Computed properties of Ta4Ru5Ag (C2/m)

Ta4Ru5Ag was modelled from Nb4Ru5Pt (C2/m) by replacing Pt by Ag, then replacing Nb by Ta.

How was it computed?
We optimised the atoms and lattice with plane-wave r2SCAN, keeping the symmetry. We then ran the hybrid HSE06 on the result. For comparison we relaxed it with PBEsol.

Computing times, on virtual CPUs of a shared AMD EPYC server
Method | k-points | One run
r2SCAN | 9×9×7 | 76 s on 2 CPUs
PBEsol | 9×9×7 | 1.7 min on 1 CPU
HSE06 | 9×9×7 | 72 s on 16 CPUs
HISS | 9×9×7 | 68 s on 16 CPUs
One run is the wall time to compute the 10-atom cell from scratch, at fixed geometry with those k-points, plus any analysis of its bands, orbitals and charges, which differs between methods.

HSE06 tends to make a metal's bands too wide and its moments too large, so a GGA is often nearer to measurement. The density of states is a broadened average over interpolated bands, and can be 20% or more from the value at the Fermi level itself.

Where are the atoms?
The crystal is monoclinic (C2/m). Its primitive cell in POSCAR format:
Ta4Ru5Ag
1.0
7.2349 -2.1183 -0.0094
7.2349 2.1183 -0.0094
-1.7695 0 5.1227
Ta Ru Ag
4 5 1
Direct
0.202 0.202 0.6373
0.798 0.798 0.3627
0.4117 0.4117 0.1348
0.5883 0.5883 0.8652
0 0 0
0.202 0.202 0.1186
0.798 0.798 0.8814
0.3823 0.3823 0.6267
0.6177 0.6177 0.3733
0 0 0.5

What does the calculation predict?
Property | Method and value
Formation energy (eV/atom) | r2SCAN gives −0.232, PBEsol gives −0.186
Volume per atom (Å³) | r2SCAN gives 15.69, PBEsol gives 15.44
Bulk modulus (GPa) | PBEsol gives 252
Density of states at E_F (states/eV per atom) | r2SCAN gives 0.53, HSE06 gives 0.38, PBEsol gives 0.59
Shear modulus (GPa) | PBEsol gives 92
Debye temperature from elasticity (K) | PBEsol gives 339

It has no band gap in r2SCAN, and the states at the Fermi level are mainly Ru d and Ta d. It has none in HSE06 or HISS either.

What is known of its stability?
At 0 K, PBEsol finds no imaginary vibration at the zone centre.